Relaxed structures: W5Mo2N7

A uniaxial stress strained W5Mo2N7 along [0001]. Positive strain is tensile. The atoms and the rest of the lattice relaxed, so that the only stress is the imposed one.

W5Mo2N7 (P-6m2), -2% uniaxial strain along [0001], relaxed in r2SCAN (VASP):
{"group": "P-6m2", "cell": {"a": 2.879, "c": 19.811}, "sites": [["Mo", "2g", 0, 0, 0.2857], ["N", "1f", "2/3", "1/3", 0.5], ["N", "2i", "2/3", "1/3", 0.0713], ["N", "2i", "2/3", "1/3", 0.2118], ["N", "2i", "2/3", "1/3", 0.3602], ["W", "1a", 0, 0, 0], ["W", "2g", 0, 0, 0.1433], ["W", "2g", 0, 0, 0.4283]]}

W5Mo2N7 (P-6m2), -2% uniaxial strain along [0001], relaxed in PBEsol (VASP):
{"group": "P-6m2", "cell": {"a": 2.866, "c": 19.661}, "sites": [["Mo", "2g", 0, 0, 0.2859], ["N", "1f", "2/3", "1/3", 0.5], ["N", "2i", "2/3", "1/3", 0.0714], ["N", "2i", "2/3", "1/3", 0.2126], ["N", "2i", "2/3", "1/3", 0.3594], ["W", "1a", 0, 0, 0], ["W", "2g", 0, 0, 0.1435], ["W", "2g", 0, 0, 0.4282]]}

W5Mo2N7 (P-6m2), -1% uniaxial strain along [0001], relaxed in r2SCAN (VASP):
{"group": "P-6m2", "cell": {"a": 2.87, "c": 20.013}, "sites": [["Mo", "2g", 0, 0, 0.2857], ["N", "1f", "2/3", "1/3", 0.5], ["N", "2i", "2/3", "1/3", 0.0712], ["N", "2i", "2/3", "1/3", 0.2113], ["N", "2i", "2/3", "1/3", 0.3607], ["W", "1a", 0, 0, 0], ["W", "2g", 0, 0, 0.1431], ["W", "2g", 0, 0, 0.4285]]}

W5Mo2N7 (P-6m2), -1% uniaxial strain along [0001], relaxed in PBEsol (VASP):
{"group": "P-6m2", "cell": {"a": 2.857, "c": 19.862}, "sites": [["Mo", "2g", 0, 0, 0.2858], ["N", "1f", "2/3", "1/3", 0.5], ["N", "2i", "2/3", "1/3", 0.0714], ["N", "2i", "2/3", "1/3", 0.2123], ["N", "2i", "2/3", "1/3", 0.3598], ["W", "1a", 0, 0, 0], ["W", "2g", 0, 0, 0.1434], ["W", "2g", 0, 0, 0.4283]]}

W5Mo2N7 (P-6m2), +1% uniaxial strain along [0001], relaxed in r2SCAN (VASP):
{"group": "P-6m2", "cell": {"a": 2.853, "c": 20.417}, "sites": [["Mo", "2g", 0, 0, 0.2856], ["N", "1f", "2/3", "1/3", 0.5], ["N", "2i", "2/3", "1/3", 0.0711], ["N", "2i", "2/3", "1/3", 0.2104], ["N", "2i", "2/3", "1/3", 0.3618], ["W", "1a", 0, 0, 0], ["W", "2g", 0, 0, 0.1429], ["W", "2g", 0, 0, 0.4288]]}

W5Mo2N7 (P-6m2), +1% uniaxial strain along [0001], relaxed in PBEsol (VASP):
{"group": "P-6m2", "cell": {"a": 2.84, "c": 20.263}, "sites": [["Mo", "2g", 0, 0, 0.2858], ["N", "1f", "2/3", "1/3", 0.5], ["N", "2i", "2/3", "1/3", 0.0713], ["N", "2i", "2/3", "1/3", 0.2117], ["N", "2i", "2/3", "1/3", 0.3605], ["W", "1a", 0, 0, 0], ["W", "2g", 0, 0, 0.1433], ["W", "2g", 0, 0, 0.4285]]}

W5Mo2N7 (P-6m2), +2% uniaxial strain along [0001], relaxed in r2SCAN (VASP):
{"group": "P-6m2", "cell": {"a": 2.845, "c": 20.619}, "sites": [["Mo", "2g", 0, 0, 0.2855], ["N", "1f", "2/3", "1/3", 0.5], ["N", "2i", "2/3", "1/3", 0.0709], ["N", "2i", "2/3", "1/3", 0.2096], ["N", "2i", "2/3", "1/3", 0.3626], ["W", "1a", 0, 0, 0], ["W", "2g", 0, 0, 0.1426], ["W", "2g", 0, 0, 0.429]]}

W5Mo2N7 (P-6m2), +2% uniaxial strain along [0001], relaxed in PBEsol (VASP):
{"group": "P-6m2", "cell": {"a": 2.832, "c": 20.464}, "sites": [["Mo", "2g", 0, 0, 0.2857], ["N", "1f", "2/3", "1/3", 0.5], ["N", "2i", "2/3", "1/3", 0.0713], ["N", "2i", "2/3", "1/3", 0.2114], ["N", "2i", "2/3", "1/3", 0.3608], ["W", "1a", 0, 0, 0], ["W", "2g", 0, 0, 0.1432], ["W", "2g", 0, 0, 0.4286]]}

W5Mo2N7 (P-6m2), +2% uniaxial strain along [0001], other dimensions held, relaxed in r2SCAN (VASP):
{"group": "P-6m2", "cell": {"a": 2.861, "c": 20.619}, "sites": [["Mo", "2g", 0, 0, 0.2854], ["N", "1f", "2/3", "1/3", 0.5], ["N", "2i", "2/3", "1/3", 0.0708], ["N", "2i", "2/3", "1/3", 0.2094], ["N", "2i", "2/3", "1/3", 0.3629], ["W", "1a", 0, 0, 0], ["W", "2g", 0, 0, 0.1426], ["W", "2g", 0, 0, 0.429]]}

W5Mo2N7 (P-6m2), +2% uniaxial strain along [0001], other dimensions held, relaxed in PBEsol (VASP):
{"group": "P-6m2", "cell": {"a": 2.848, "c": 20.464}, "sites": [["Mo", "2g", 0, 0, 0.2857], ["N", "1f", "2/3", "1/3", 0.5], ["N", "2i", "2/3", "1/3", 0.0712], ["N", "2i", "2/3", "1/3", 0.2111], ["N", "2i", "2/3", "1/3", 0.3612], ["W", "1a", 0, 0, 0], ["W", "2g", 0, 0, 0.1431], ["W", "2g", 0, 0, 0.4286]]}
